Orthorhombic Fe2CoPt2Cu3 from first principles

This crystal was modelled from Fe2CoPt2Ni3 (Pmm2; itself made from Ni3Fe by substitution) by replacing Ni by Cu.

How was it computed?
We optimised the atoms and lattice with plane-wave PBEsol in Quantum ESPRESSO, keeping the symmetry. For comparison we relaxed it with the machine-learned potential PET-OMat-S.

Computing times, on virtual CPUs of a shared server
Method | k-points | One run
PBEsol (Quantum ESPRESSO) | 10×9×5 | 3.7 min on 16 CPUs
PET-OMat-S | n/a | under 1 s on 1 CPU
One run is the wall time to compute the 8-atom cell from scratch, at fixed geometry with those k-points, plus any analysis of its bands, orbitals and charges, which differs between methods.

The density of states is a broadened average over interpolated bands, and can be 20% or more from the value at the Fermi level itself. The spins were started parallel, and another order may lie lower.

What does the calculation predict?
Property | PBEsol | PET-OMat-S
Formation energy (eV/atom) | −0.028 | −0.051
Spin moment per atom (μB) | 1.07 | n/a
Volume per atom (Å³) | 12.31 | 12.86
Bulk modulus (GPa) | n/a | 171
Density of states at E_F (states/eV per atom) | 0.68 | n/a

It has no band gap in PBEsol.

What is known of its stability?
At 0 K, PET-OMat-S finds no imaginary vibration in a supercell of 32 atoms.

Where are the atoms?
The crystal is orthorhombic (Pmm2). Its primitive cell in extended XYZ format, in Å:
8
Lattice="3.5339 0 0 0 3.8219 0 0 0 7.2892" pbc="T T T"
Fe 0 0 0.125
Fe 0 0 3.519
Co 1.767 0 1.88
Cu 0 1.911 1.896
Cu 0 1.911 5.402
Cu 1.767 1.911 3.597
Pt 1.767 1.911 0.063
Pt 1.767 0 5.385